Relaxed structures from a DFT study of interstitial As in HfZrO4 (Cmmm)

They can include metastable forms and reference structures, such as a clean host or a free molecule. Learned potentials proposed many of the starting structures, and made any amorphous part.

A periodic cell (AsHf24O96Zr24, charge -5), relaxed in r2SCAN:
145
Lattice="-13.71 0 0 -6.855 -6.8707 9.7154 -6.855 6.8707 9.7154" pbc="T T T"
Zr -10.349 0.002 1.617
Zr -3.455 -0.016 1.552
O -8.943 -0.051 3.229
O -15.809 -0.047 3.193
Hf -13.738 -0.006 3.244
Hf -6.843 -0.01 3.231
O -11.64 -0.03 3.274
O -4.772 -0.024 3.258
O -13.862 1.397 4.669
O -10.256 2.019 4.826
O -3.458 2.108 4.845
Zr -13.733 -3.289 4.863
O -10.283 -2.218 4.901
O -17.118 -2.106 4.874
O -6.873 -1.33 4.874
O -13.707 -1.217 4.901
Zr -10.259 -0.147 4.863
Zr -17.078 0.002 4.85
O -6.841 1.313 4.858
Hf -10.401 -3.901 6.478
O -8.245 -3.546 6.478
Hf -17.171 -3.449 6.478
O -15.076 -3.408 6.477
O -12.386 -3.358 6.477
O -5.539 -3.415 6.477
O -11.605 -0.077 6.478
O -8.915 -0.027 6.478
Hf -6.82 0.014 6.477
O -4.742 -0.019 6.478
O -15.747 0.111 6.477
Hf -13.591 0.466 6.477
O -12.513 2.45 6.479
Hf -10.306 3.268 6.478
O -8.206 3.323 6.478
Hf -17.143 3.418 6.477
O -15.122 3.351 6.476
O -5.539 3.421 6.477
Zr -13.632 3.576 7.99
O -13.736 -5.454 8.13
O -6.825 -5.542 8.109
O -17.15 -4.748 8.097
Zr -6.916 -3.436 8.104
Zr -13.733 -3.289 8.092
O -10.284 -2.218 8.054
O -17.119 -2.105 8.081
O -6.874 -1.329 8.081
O -13.709 -1.218 8.055
Zr -10.258 -0.146 8.092
Zr -17.075 0.002 8.105
O -6.841 1.313 8.096
O -10.256 2.019 8.131
O -17.167 2.108 8.11
Zr -6.902 3.444 8.102
O -17.142 4.765 8.085
O -6.851 5.541 8.085
O -9.872 4.664 8.238
O -14.128 5.641 8.237
O -10.13 -4.832 8.287
O -13.864 1.397 8.287
Hf -6.891 -6.866 9.713
Hf -13.75 -6.826 9.701
O -19.22 -3.41 9.696
Hf -17.149 -3.424 9.724
O -15.049 -3.383 9.727
O -12.351 -3.404 9.682
Hf -10.255 -3.428 9.711
O -8.943 -0.051 9.727
Hf -20.552 -0.01 9.722
O -18.482 -0.025 9.696
Hf -13.737 -0.006 9.711
O -11.64 -0.031 9.682
Hf -17.1 3.432 9.714
Hf -10.24 3.391 9.705
O -19.208 3.457 9.69
O -15.064 3.463 9.746
O -12.307 3.509 9.716
O -18.493 6.849 9.689
O -11.684 6.799 9.718
O -8.927 6.843 9.745
O -15.845 -6.746 9.789
O -8.183 -3.387 9.762
O -15.809 -0.047 9.763
O -8.146 3.314 9.787
O -20.534 -5.537 11.317
O -17.168 -4.773 11.297
Zr -13.644 -3.436 11.338
O -17.129 -2.13 11.33
O -20.573 -1.304 11.329
Zr -10.347 0.001 11.338
O -20.533 1.34 11.297
O -17.17 2.103 11.317
Zr -20.498 3.435 11.333
Zr -13.68 3.453 11.268
O -10.274 4.741 11.341
O -17.158 4.766 11.309
O -20.543 5.541 11.308
O -13.717 5.566 11.34
O -13.679 -5.533 11.373
O -10.313 -4.768 11.354
Zr -20.536 -3.417 11.403
O -10.304 -2.105 11.363
O -13.689 -1.33 11.362
Zr -17.167 -0.018 11.403
O -13.678 1.333 11.354
O -10.313 2.097 11.374
O -15.001 -3.559 12.883
O -21.919 -3.406 12.926
O -15.783 -0.027 12.925
O -22.701 0.121 12.886
Hf -10.294 3.447 12.948
O -21.904 3.488 12.943
O -15.037 3.483 12.908
Hf -17.097 -3.48 12.969
O -19.163 -3.363 12.952
O -12.353 -3.414 12.98
Hf -10.245 -3.439 12.958
O -18.54 -0.073 12.955
Hf -20.607 0.046 12.966
Hf -13.748 0.004 12.957
O -11.64 -0.02 12.979
Hf -17.109 3.441 12.96
O -19.206 3.467 12.989
O -12.365 3.461 12.975
O -16.723 -2.205 14.433
O -20.971 -1.228 14.433
O -16.983 2.038 14.384
O -20.59 1.418 14.54
Zr -13.757 -3.427 14.568
O -23.997 -2.105 14.586
O -13.704 -1.33 14.586
Zr -23.95 -0.007 14.569
O -13.679 1.328 14.561
O -10.297 2.123 14.574
Zr -13.771 3.434 14.566
Zr -20.484 -3.293 14.682
Zr -17.216 -0.141 14.681
As -18.848 -1.72 16.196
Hf -13.704 0.018 16.194
O -11.598 0.015 16.195
O -22.642 0.114 16.19
O -15.725 0.085 16.194
Hf -20.541 0.168 16.192
O -18.334 0.984 16.192
Zr -17.216 -0.141 17.705
Zr -23.939 -0.009 17.818

A periodic cell (AsHf24O96Zr24, charge -4, atomic moments summing to 0.7 μB), relaxed in r2SCAN:
145
Lattice="-13.71 0 0 -6.855 -6.8707 9.7154 -6.855 6.8707 9.7154" pbc="T T T"
Zr -10.353 0.007 1.62
Zr -3.47 -0.012 1.567
O -15.816 -0.053 3.185
Hf -13.742 -0.015 3.239
O -8.946 -0.047 3.228
Hf -6.849 -0.011 3.234
O -11.645 -0.029 3.275
O -4.775 -0.021 3.26
O -13.883 1.389 4.666
O -10.266 2.03 4.828
O -3.444 2.111 4.849
Zr -13.731 -3.29 4.864
O -10.284 -2.214 4.901
O -17.116 -2.105 4.872
O -6.876 -1.331 4.872
O -13.709 -1.222 4.901
Zr -10.261 -0.146 4.864
Zr -17.076 0.003 4.854
O -6.84 1.311 4.857
Hf -10.396 -3.891 6.478
O -8.245 -3.542 6.477
Hf -17.171 -3.446 6.477
O -15.074 -3.416 6.477
O -12.385 -3.366 6.477
O -5.54 -3.417 6.477
O -11.608 -0.07 6.477
O -8.919 -0.019 6.477
Hf -6.822 0.01 6.477
O -4.742 -0.019 6.477
O -15.748 0.106 6.477
Hf -13.597 0.455 6.477
O -12.559 2.451 6.477
Hf -10.278 3.261 6.478
O -8.2 3.316 6.478
Hf -17.147 3.426 6.477
O -15.11 3.4 6.476
O -5.534 3.426 6.477
Zr -13.648 3.552 8.017
O -13.727 -5.466 8.126
O -6.839 -5.547 8.104
O -17.153 -4.747 8.097
Zr -6.917 -3.439 8.1
Zr -13.732 -3.29 8.09
O -10.284 -2.215 8.053
O -17.117 -2.104 8.081
O -6.877 -1.331 8.081
O -13.71 -1.222 8.053
Zr -10.261 -0.146 8.09
Zr -17.076 0.004 8.1
O -6.839 1.311 8.096
O -10.266 2.029 8.126
O -17.154 2.112 8.104
Zr -6.892 3.439 8.105
O -17.139 4.768 8.087
O -6.854 5.538 8.087
O -9.877 4.666 8.226
O -14.121 5.638 8.225
O -10.11 -4.825 8.288
O -13.884 1.39 8.288
Hf -6.896 -6.869 9.712
Hf -13.761 -6.835 9.706
O -19.218 -3.415 9.694
Hf -17.144 -3.424 9.72
O -15.047 -3.388 9.727
O -12.348 -3.406 9.68
Hf -10.252 -3.421 9.714
Hf -20.558 -0.011 9.719
O -18.485 -0.021 9.694
Hf -13.741 -0.014 9.715
O -11.645 -0.031 9.68
O -8.946 -0.047 9.727
Hf -17.097 3.434 9.713
Hf -10.231 3.399 9.708
O -19.202 3.452 9.691
O -15.05 3.458 9.74
O -12.314 3.506 9.69
O -11.679 6.801 9.691
O -8.943 6.847 9.739
O -15.848 -6.747 9.786
O -8.177 -3.383 9.768
O -15.816 -0.053 9.769
O -8.144 3.313 9.785
O -20.535 -5.541 11.317
O -17.172 -4.769 11.3
Zr -13.64 -3.442 11.334
O -17.14 -2.127 11.334
O -20.563 -1.308 11.333
Zr -10.353 0.006 11.334
O -20.531 1.334 11.3
O -17.169 2.105 11.317
Zr -20.495 3.429 11.336
Zr -13.668 3.448 11.283
O -10.285 4.743 11.336
O -17.153 4.769 11.305
O -20.549 5.538 11.304
O -13.709 5.563 11.335
O -13.676 -5.537 11.369
O -10.313 -4.766 11.352
Zr -20.524 -3.423 11.386
O -10.298 -2.102 11.365
O -13.695 -1.333 11.365
Zr -17.18 -0.013 11.387
O -13.679 1.331 11.352
O -10.317 2.101 11.369
O -15 -3.559 12.883
O -21.905 -3.412 12.93
O -15.799 -0.023 12.929
O -22.703 0.121 12.885
O -21.902 3.483 12.943
O -15.032 3.487 12.9
Hf -17.087 -3.471 12.963
O -19.169 -3.366 12.978
O -12.347 -3.419 12.98
Hf -10.242 -3.437 12.957
O -18.534 -0.071 12.979
Hf -20.617 0.036 12.962
Hf -13.752 0.002 12.957
O -11.646 -0.016 12.979
Hf -17.107 3.449 12.955
Hf -10.29 3.447 12.951
O -19.203 3.466 12.99
O -12.363 3.456 12.975
O -16.727 -2.202 14.443
O -20.969 -1.232 14.444
O -16.965 2.045 14.383
O -20.582 1.405 14.544
Zr -13.749 -3.431 14.564
O -23.994 -2.103 14.582
O -13.709 -1.333 14.582
Zr -23.956 -0.004 14.565
O -13.694 1.324 14.565
O -10.3 2.124 14.573
Zr -13.772 3.432 14.569
Zr -20.502 -3.319 14.652
Zr -17.201 -0.118 14.653
As -18.851 -1.72 16.193
O -15.738 0.037 16.193
Hf -13.701 0.008 16.193
O -11.604 0.009 16.193
O -22.647 0.12 16.191
Hf -20.567 0.173 16.192
O -18.293 0.982 16.192
Zr -17.2 -0.118 17.733
Zr -23.953 -0.004 17.82
O -25.355 -0.017 19.405

A periodic cell (AsHf24O96Zr24, charge -3), relaxed in r2SCAN:
145
Lattice="-13.71 0 0 -6.855 -6.8707 9.7154 -6.855 6.8707 9.7154" pbc="T T T"
O -2.011 0.017 0.028
Zr -10.333 0.035 1.613
Zr -3.417 0.059 1.608
Hf -13.724 -0.059 3.237
O -8.933 -0.035 3.245
Hf -6.853 -0.048 3.211
O -4.766 -0.019 3.239
O -15.788 -0.024 3.264
O -11.644 -0.001 3.274
O -13.813 1.265 4.803
O -6.804 1.291 4.807
O -10.29 2.13 4.831
O -3.479 2.126 4.85
O -17.147 -2.106 4.881
O -10.291 -2.087 4.874
O -13.702 -1.348 4.873
O -6.846 -1.329 4.881
Zr -10.276 0.042 4.855
Zr -3.441 0.002 4.854
Zr -13.721 3.378 4.869
Zr -6.806 3.401 4.864
O -12.431 3.02 6.346
O -8.257 3.23 6.278
O -15.127 3.419 6.449
Hf -17.138 -3.485 6.483
O -5.503 -3.453 6.492
O -15.055 -3.439 6.475
O -12.355 -3.434 6.478
Hf -10.284 -3.448 6.465
O -8.191 -3.417 6.474
O -15.802 -0.018 6.474
Hf -13.708 0.012 6.464
O -11.638 -0.001 6.478
O -8.938 0.004 6.476
Hf -6.856 0.05 6.483
O -4.78 0.02 6.492
Hf -17.264 3.425 6.487
O -5.603 3.438 6.534
Hf -10.366 3.468 6.51
O -13.669 -5.525 8.096
O -6.842 -5.534 8.096
O -17.048 -4.792 8.097
O -10.186 -4.737 8.096
Zr -13.708 -3.432 8.096
Zr -6.869 -3.412 8.097
O -17.149 -2.136 8.097
O -10.282 -2.117 8.096
O -13.711 -1.318 8.096
O -6.844 -1.298 8.096
Zr -17.124 -0.023 8.096
Zr -10.285 -0.003 8.096
O -13.807 1.301 8.096
O -6.945 1.358 8.096
O -17.151 2.1 8.096
O -10.322 2.092 8.096
Zr -13.877 3.395 8.096
Zr -7.298 3.535 8.096
O -9.334 4.525 8.098
O -17.19 4.744 8.096
As -12.003 5.152 8.096
O -6.804 5.563 8.096
Hf -20.441 -6.859 9.705
O -19.213 -3.454 9.701
Hf -17.137 -3.484 9.71
O -15.054 -3.439 9.717
O -12.355 -3.434 9.715
Hf -10.285 -3.448 9.727
O -8.191 -3.417 9.719
O -18.489 0.02 9.701
O -15.802 -0.018 9.719
Hf -13.708 0.012 9.728
O -11.638 0 9.714
O -8.938 0.004 9.717
Hf -6.855 0.051 9.709
O -19.313 3.438 9.66
Hf -17.264 3.425 9.706
O -15.126 3.421 9.743
Hf -10.366 3.469 9.683
Hf -13.63 6.839 9.682
O -11.561 -6.457 9.845
O -12.43 3.019 9.847
O -15.737 -6.662 9.916
O -8.256 3.228 9.915
O -20.514 -5.561 11.343
Zr -13.716 -3.476 11.338
Zr -20.553 -3.435 11.338
O -17.147 -2.105 11.312
O -10.291 -2.087 11.319
O -20.556 -1.329 11.312
O -13.702 -1.348 11.319
Zr -17.15 0.002 11.339
Zr -10.277 0.042 11.337
O -17.187 2.127 11.343
Zr -20.517 3.402 11.329
Zr -13.721 3.378 11.324
O -17.175 4.774 11.302
O -10.346 4.796 11.288
O -20.528 5.533 11.301
O -13.647 5.511 11.288
O -13.702 -5.564 11.361
O -17.19 -4.724 11.386
O -10.181 -4.7 11.39
O -20.513 1.291 11.385
O -13.814 1.265 11.39
O -10.289 2.13 11.361
O -21.915 -3.411 12.929
O -15.061 -3.399 12.948
O -12.35 -3.432 12.919
O -22.643 -0.035 12.948
O -15.788 -0.026 12.929
O -11.644 -0.001 12.918
Hf -10.285 3.484 12.927
O -19.228 -3.416 12.954
Hf -17.14 -3.386 12.982
Hf -10.269 -3.374 12.955
Hf -13.725 -0.06 12.956
Hf -20.563 -0.047 12.981
O -18.476 -0.018 12.953
O -19.204 3.438 12.989
O -21.915 3.471 12.961
Hf -17.124 3.497 12.953
O -15.06 3.461 12.979
O -12.372 3.455 12.955
O -20.558 1.307 14.547
O -10.336 2.146 14.523
O -17.036 2.171 14.518
O -17.203 -2.075 14.621
O -10.32 -2.097 14.607
O -20.503 -1.359 14.62
O -13.673 -1.338 14.606
Zr -10.333 0.034 14.579
Zr -17.128 0.059 14.585
O -13.661 1.31 14.565
Zr -20.57 3.394 14.571
Zr -13.698 3.435 14.57
O -22.593 0.211 15.992
O -18.417 0.415 16.063
Hf -20.485 -0.033 16.225
O -15.722 0.015 16.165
Hf -13.586 0.011 16.203
O -11.536 -0.002 16.249
O -21.52 -1.083 17.81
Zr -23.552 -0.098 17.811
Zr -16.973 0.037 17.812
O -25.246 -0.002 19.374

A periodic cell (AsHf12O48Zr12, charge -5), relaxed in r2SCAN:
73
Lattice="6.855 -6.8707 0 -6.855 -6.8707 0 0 0 -9.7154" pbc="T T T"
O -1.436 -10.347 -9.695
Hf -6.73 -6.819 -9.711
O 4.855 -6.849 -9.673
O 1.326 -10.783 -9.565
O -1.994 -6.74 -9.517
O 2.145 -6.467 -9.543
O -1.407 -3.602 -9.501
Zr 0.002 -10.302 -8.155
O -3.474 -8.947 -8.145
O 3.34 -8.938 -8.143
O 0.069 -8.215 -8.083
Zr -3.447 -6.797 -8.113
Zr 3.455 -6.822 -8.085
Zr 0.043 -3.51 -8.105
O 0.057 -1.344 -8.14
O -0.051 -12.472 -8.031
O 0.056 -5.574 -8.043
O -3.45 -4.733 -8.04
O 3.458 -4.681 -8.038
O -1.363 -10.253 -6.5
O 1.331 -10.287 -6.489
Hf 3.419 -10.258 -6.482
Hf -3.4 -10.204 -6.475
O -4.792 -6.875 -6.487
O -2.073 -6.92 -6.474
Hf 0.014 -6.893 -6.476
O 2.103 -6.864 -6.468
O 4.796 -6.902 -6.46
O -1.349 -3.36 -6.484
O 1.37 -3.408 -6.471
Hf -0.021 -0.079 -6.481
O -0.031 -12.47 -4.922
Zr -0.022 -10.329 -4.87
O 3.365 -8.938 -4.87
Zr -3.467 -6.774 -4.851
O 0.028 -5.549 -4.917
O -3.475 -4.709 -4.917
O 3.488 -4.683 -4.929
O -3.476 -8.937 -4.817
O 0.088 -8.213 -4.819
Zr 3.432 -6.847 -4.804
Zr 0.027 -3.482 -4.843
O 0.054 -1.335 -4.811
O -2.015 -6.68 -3.454
O 1.289 -10.7 -3.414
O 2.111 -6.367 -3.398
O -1.426 -3.545 -3.437
O -1.423 -10.303 -3.283
O 4.867 -6.808 -3.26
O -4.678 -6.866 -3.182
Hf 0.097 -6.858 -3.168
Hf -6.73 -6.824 -3.234
Hf 3.311 -3.464 -3.248
O 1.253 -3.408 -3.189
Hf 3.307 -10.216 -3.15
O -0.947 -7.989 -1.663
O -0.026 -12.413 -1.616
Zr -0.111 -10.281 -1.621
O 4.374 -9.167 -1.576
O -3.482 -8.995 -1.63
As 1.715 -8.571 -1.629
Zr -2.969 -6.951 -1.63
Zr 3.555 -6.864 -1.617
O -0.127 -5.453 -1.613
O -3.295 -4.831 -1.627
O 3.458 -4.741 -1.624
Zr -0.456 -3.329 -1.607
O 0.057 -1.286 -1.616
Hf 3.335 -10.296 -0.072
O -4.673 -6.877 -0.056
Hf 0.128 -6.946 -0.096
O 1.255 -3.415 -0.059
Hf 3.31 -3.45 -0.011

A periodic cell (AsHf12O48Zr12, charge -4, atomic moments summing to 0.7 μB), relaxed in r2SCAN:
73
Lattice="6.855 -6.8707 0 -6.855 -6.8707 0 0 0 -9.7154" pbc="T T T"
O 4.848 -6.908 -9.695
O -1.409 -3.438 -9.694
O 2.144 -7.315 -9.582
O 1.294 -3.02 -9.583
O -1.409 -10.151 -9.522
O -2.01 -7.061 -9.523
O 0.049 -12.397 -8.157
O 0.084 -5.521 -8.152
O -3.468 -4.818 -8.157
O 3.353 -4.822 -8.152
Zr 0.039 -10.242 -8.114
Zr -3.459 -6.972 -8.118
Zr 3.443 -6.942 -8.115
Zr -0.005 -3.404 -8.116
O 3.475 -9.076 -8.044
O -3.467 -9.045 -8.046
O 0.049 -8.169 -8.047
O -0.038 -1.266 -8.042
Hf -0.019 -13.649 -6.487
O -1.348 -10.392 -6.49
O 1.377 -10.341 -6.49
O -4.793 -6.872 -6.487
O 2.104 -6.874 -6.489
O -2.072 -6.822 -6.49
Hf 0.01 -6.821 -6.49
O 4.794 -6.846 -6.488
Hf -3.398 -3.568 -6.489
O -1.357 -3.497 -6.49
O 1.333 -3.467 -6.489
Hf 3.427 -3.522 -6.489
Zr 0.041 -10.243 -4.862
O 3.481 -9.075 -4.939
O -3.461 -9.043 -4.934
O 0.047 -8.171 -4.939
Zr -3.457 -6.97 -4.86
Zr 3.442 -6.938 -4.856
Zr -0.005 -3.403 -4.857
O -0.045 -1.267 -4.936
O 0.051 -12.398 -4.821
O 0.083 -5.521 -4.83
O -3.468 -4.814 -4.82
O 3.357 -4.82 -4.829
O -1.407 -10.152 -3.455
O -2.007 -7.058 -3.453
O 2.142 -7.34 -3.398
O 1.297 -3.015 -3.401
Hf 3.312 -10.297 -3.255
Hf -6.727 -6.913 -3.252
O 4.847 -6.909 -3.281
O -1.411 -3.434 -3.279
O 1.26 -10.331 -3.196
O -4.68 -6.883 -3.199
Hf 0.103 -6.861 -3.186
Hf 3.339 -3.477 -3.186
O 0.059 -12.456 -1.632
Zr -0.445 -10.417 -1.631
O 3.485 -9.017 -1.627
O -3.326 -8.925 -1.631
O -0.093 -8.287 -1.631
Zr 3.574 -6.904 -1.629
Zr -2.974 -6.796 -1.631
O -0.941 -5.777 -1.628
As 1.72 -5.171 -1.646
O -3.478 -4.757 -1.634
O 4.376 -4.566 -1.627
Zr -0.134 -3.439 -1.627
O -0.047 -1.328 -1.631
O 1.26 -10.331 -0.065
O -4.679 -6.879 -0.066
Hf 0.102 -6.863 -0.079
Hf 3.334 -3.479 -0.08
Hf 3.31 -10.306 -0.009
Hf -6.728 -6.912 -0.009

A periodic cell (AsHf12O48Zr12, charge +5), relaxed in HSE06:
73
Lattice="6.855 -6.8707 0 -6.855 -6.8707 0 0 0 -9.7154" pbc="T T T"
O -1.324 -10.314 -9.678
O 1.319 -10.217 -9.695
O 2.112 -6.915 -9.695
O 4.755 -6.819 -9.677
Hf -0.114 -13.545 -9.628
Hf 3.362 -10.24 -9.638
Hf 0.07 -6.891 -9.639
O -2.057 -6.841 -9.603
Hf 3.543 -3.59 -9.627
O -1.366 -3.421 -9.602
O 0.085 -12.342 -8.056
O -3.429 -9.018 -8.102
O 0.101 -5.435 -8.127
O -3.525 -4.827 -8.127
O 3.347 -4.791 -8.055
O 0.006 -1.243 -8.103
Zr 0.019 -10.204 -8.033
O 3.438 -9.008 -8.013
O -0.006 -8.125 -8.014
Zr -3.429 -6.946 -8.035
Zr 3.412 -6.929 -8.032
Zr 0.008 -3.315 -8.038
O -1.338 -10.297 -6.451
O -4.752 -6.926 -6.45
O -2.131 -6.841 -6.452
O 4.77 -6.835 -6.451
Hf 0.029 -6.706 -6.451
Hf -3.452 -3.556 -6.451
O -1.291 -3.421 -6.453
O 1.329 -3.336 -6.451
Hf 0.003 -13.706 -6.449
Hf -3.427 -10.299 -6.448
O 1.343 -10.27 -6.449
O 2.088 -6.864 -6.449
Zr 0.015 -10.205 -4.866
O 3.439 -9.009 -4.888
O -0.008 -8.125 -4.887
Zr -3.426 -6.945 -4.868
Zr 3.416 -6.929 -4.868
Zr 0.001 -3.317 -4.87
O 0.082 -12.342 -4.842
O -3.43 -9.016 -4.798
O 0.1 -5.436 -4.774
O -3.523 -4.827 -4.774
O 3.348 -4.792 -4.843
O 0.008 -1.246 -4.798
Hf -0.109 -13.548 -3.272
Hf 3.36 -10.24 -3.263
Hf 0.071 -6.893 -3.262
O -2.057 -6.841 -3.299
Hf 3.54 -3.586 -3.274
O -1.367 -3.42 -3.299
O -1.327 -10.31 -3.221
O 1.319 -10.218 -3.206
O 2.113 -6.916 -3.206
O 4.757 -6.823 -3.222
O -4.807 -7.233 -2.871
O 1.385 -3.03 -2.87
O 0.012 -12.354 -1.593
Zr 0.019 -10.233 -1.594
O 3.509 -8.975 -1.593
O -3.414 -8.949 -1.59
As -5.142 -8.568 -1.588
O -0.079 -8.157 -1.592
Zr 3.412 -6.899 -1.592
Zr -3.038 -6.642 -1.595
O -0.092 -5.556 -1.593
O 3.421 -4.778 -1.593
O -3.327 -4.703 -1.593
Zr -0.385 -3.617 -1.594
O -0.013 -1.314 -1.589
O -4.808 -7.232 -0.309
O 1.385 -3.031 -0.305

A periodic cell (AsHf12O48Zr12, charge +4, net moment 1 μB), relaxed in HSE06:
73
Lattice="6.855 -6.8707 0 -6.855 -6.8707 0 0 0 -9.7154" pbc="T T T"
O -1.333 -10.321 -9.667
O 1.321 -10.234 -9.704
O 2.105 -6.847 -9.707
O 4.741 -6.816 -9.669
O -1.359 -3.395 -9.65
Hf -0.138 -13.543 -9.625
Hf 3.381 -10.229 -9.649
Hf 0.075 -6.906 -9.62
Hf 3.484 -3.575 -9.621
O -2.028 -6.87 -9.527
O -3.454 -8.994 -8.103
O 0.055 -5.481 -8.098
O -3.508 -4.807 -8.123
Zr 0.026 -3.361 -8.067
O 0.024 -1.255 -8.123
O 0.063 -12.359 -8.037
Zr 0.022 -10.233 -8.041
O 3.422 -8.986 -8.028
O 0.02 -8.15 -8.021
Zr -3.457 -6.921 -8.033
Zr 3.397 -6.907 -8.03
O 3.404 -4.785 -8.035
Hf -3.422 -10.273 -6.45
O -1.333 -10.265 -6.45
O 2.078 -6.847 -6.45
Hf -0.008 -6.743 -6.45
Hf -3.42 -3.526 -6.45
O -1.313 -3.428 -6.45
O 1.336 -3.356 -6.45
O 1.348 -10.283 -6.45
O -4.773 -6.913 -6.45
O -2.15 -6.858 -6.45
O 4.756 -6.869 -6.45
Hf -0.01 -0.013 -6.45
O 0.063 -12.359 -4.864
Zr 0.022 -10.233 -4.859
O 3.421 -8.986 -4.873
O 0.019 -8.15 -4.879
Zr -3.459 -6.921 -4.866
Zr 3.397 -6.908 -4.87
O 3.404 -4.785 -4.865
O -3.455 -8.994 -4.796
O 0.056 -5.482 -4.803
O -3.507 -4.807 -4.777
Zr 0.027 -3.361 -4.833
O 0.024 -1.255 -4.777
O -2.028 -6.87 -3.373
Hf -0.138 -13.543 -3.275
Hf 3.381 -10.229 -3.251
Hf 0.075 -6.906 -3.28
Hf 3.484 -3.575 -3.279
O -1.333 -10.321 -3.233
O 1.321 -10.234 -3.197
O 2.105 -6.847 -3.193
O 4.74 -6.816 -3.231
O -1.359 -3.394 -3.25
O 1.339 -3.356 -3.094
O -4.75 -7.108 -2.896
O -0.013 -12.355 -1.592
Zr -0.015 -10.241 -1.593
O -3.292 -8.882 -1.592
O 3.447 -8.945 -1.592
As -5.043 -8.335 -1.592
O -0.066 -8.157 -1.593
Zr 3.419 -6.878 -1.592
Zr -2.814 -6.573 -1.592
O -0.369 -5.614 -1.592
O 3.444 -4.76 -1.592
O -3.364 -4.702 -1.593
Zr -0.217 -3.602 -1.593
O -0.053 -1.256 -1.592
O -4.75 -7.107 -0.29
O 1.341 -3.351 -0.092

A periodic cell (AsHf12O48Zr12, charge +3), relaxed in HSE06:
73
Lattice="6.855 -6.8707 0 -6.855 -6.8707 0 0 0 -9.7154" pbc="T T T"
O -4.824 -7.088 -9.643
O -1.437 -3.735 -9.558
O 0.017 -12.444 -8.123
Zr -0.043 -10.364 -8.123
O -3.716 -9.009 -8.123
O 3.437 -8.864 -8.122
O -0.054 -8.238 -8.122
As -3.933 -7.285 -8.123
Zr 3.442 -6.792 -8.123
O 0.047 -5.613 -8.124
Zr -2.009 -5.526 -8.126
O 3.341 -4.718 -8.124
O -3.708 -4.539 -8.123
Zr 0.184 -3.346 -8.122
O -0.088 -1.36 -8.123
O -1.436 -3.733 -6.687
O -4.824 -7.087 -6.604
O -1.394 -10.347 -6.519
O 1.253 -10.188 -6.477
Hf 3.292 -10.108 -6.471
O 2.148 -6.918 -6.481
Hf 6.765 -6.888 -6.481
O 4.744 -6.799 -6.5
Hf 0.142 -7.065 -6.423
O -1.936 -6.661 -6.411
O 1.287 -3.453 -6.439
Hf 3.401 -3.49 -6.434
O -3.548 -4.74 -4.955
O 0.05 -12.476 -4.884
Zr -0.08 -10.381 -4.857
O -3.414 -8.935 -4.918
Zr -3.386 -6.818 -4.886
O 0.096 -5.599 -4.894
Zr -0.105 -3.539 -4.882
O -0.111 -1.403 -4.912
O 3.478 -8.946 -4.82
O -0.032 -8.265 -4.823
Zr 3.459 -6.835 -4.839
O 3.37 -4.736 -4.845
Hf 3.345 -10.366 -3.265
O -1.411 -10.348 -3.265
O 1.271 -10.344 -3.265
Hf -3.52 -10.21 -3.266
O -4.728 -6.905 -3.266
Hf 0.024 -6.864 -3.265
O 2.113 -6.893 -3.265
O -2.109 -6.795 -3.265
O 4.797 -6.813 -3.265
O -1.411 -3.599 -3.265
O 1.232 -3.416 -3.265
Hf 0.032 -0.115 -3.266
Zr -0.08 -10.382 -1.674
O 3.479 -8.946 -1.711
O -0.031 -8.266 -1.709
Zr 3.46 -6.835 -1.692
O 3.37 -4.736 -1.686
O 0.051 -12.476 -1.646
O -3.415 -8.935 -1.614
Zr -3.388 -6.819 -1.646
O 0.096 -5.599 -1.636
O -3.549 -4.74 -1.575
Zr -0.104 -3.539 -1.649
O -0.111 -1.403 -1.619
O 1.253 -10.187 -0.054
Hf 3.291 -10.107 -0.059
Hf 0.143 -7.067 -0.108
O 2.148 -6.92 -0.05
O -1.936 -6.665 -0.121
O 1.287 -3.452 -0.092
Hf 3.401 -3.489 -0.097
O -1.394 -10.346 -0.012
Hf 6.765 -6.889 -0.049
O 4.744 -6.799 -0.031

A periodic cell (AsHf12O48Zr12, charge +2, net moment 1 μB), relaxed in HSE06:
73
Lattice="6.855 -6.8707 0 -6.855 -6.8707 0 0 0 -9.7154" pbc="T T T"
O -1.443 -3.738 -9.575
O 0.05 -12.461 -8.125
Zr -0.019 -10.375 -8.123
O -3.691 -8.963 -8.126
O 3.445 -8.854 -8.121
O 0.001 -8.255 -8.122
As -4.245 -7.252 -8.136
Zr 3.469 -6.774 -8.121
Zr -2.086 -5.613 -8.127
O 0.003 -5.628 -8.124
O 3.357 -4.7 -8.124
O -3.711 -4.52 -8.124
Zr 0.139 -3.385 -8.123
O -0.136 -1.39 -8.124
O -1.442 -3.736 -6.67
O -1.382 -10.339 -6.534
O 1.267 -10.218 -6.467
Hf 3.31 -10.1 -6.464
O 2.154 -6.899 -6.491
Hf 6.806 -6.909 -6.47
O 4.756 -6.799 -6.498
Hf 3.406 -3.435 -6.452
Hf 0.151 -7.063 -6.43
O -1.934 -6.715 -6.446
O 1.283 -3.433 -6.449
O -4.854 -7.07 -6.241
O -0.021 -12.471 -4.872
Zr -0.082 -10.391 -4.861
O -3.358 -8.953 -4.888
Zr -3.37 -6.819 -4.885
O 0.092 -5.601 -4.902
O -3.497 -4.715 -4.945
O 3.372 -4.727 -4.875
Zr -0.104 -3.537 -4.881
O -0.168 -1.42 -4.89
O 3.465 -8.929 -4.819
O -0.008 -8.269 -4.828
Zr 3.477 -6.815 -4.845
O -1.398 -10.357 -3.264
O 1.276 -10.363 -3.267
Hf 3.352 -10.357 -3.265
O -4.729 -6.888 -3.262
Hf 0.028 -6.872 -3.266
O 2.122 -6.865 -3.268
O -2.058 -6.804 -3.262
O 4.79 -6.799 -3.263
O -1.402 -3.597 -3.263
O 1.24 -3.421 -3.266
Hf 3.351 -3.361 -3.267
Hf 0.044 -0.111 -3.267
O -0.009 -12.473 -1.655
Zr -0.079 -10.391 -1.671
O 3.465 -8.929 -1.711
O -0.004 -8.27 -1.705
Zr -3.368 -6.818 -1.655
Zr 3.469 -6.815 -1.687
O 3.37 -4.727 -1.658
Zr -0.099 -3.538 -1.65
O -3.36 -8.954 -1.645
O 0.097 -5.602 -1.628
O -3.503 -4.718 -1.581
O -0.164 -1.42 -1.64
O -4.846 -7.092 -0.263
O 1.267 -10.213 -0.062
Hf 3.311 -10.096 -0.064
Hf 0.152 -7.067 -0.101
Hf 6.796 -6.911 -0.064
O -1.933 -6.718 -0.09
O 1.283 -3.433 -0.081
Hf 3.407 -3.436 -0.082
O -1.381 -10.339 0
O 2.153 -6.903 -0.038
O 4.754 -6.8 -0.034
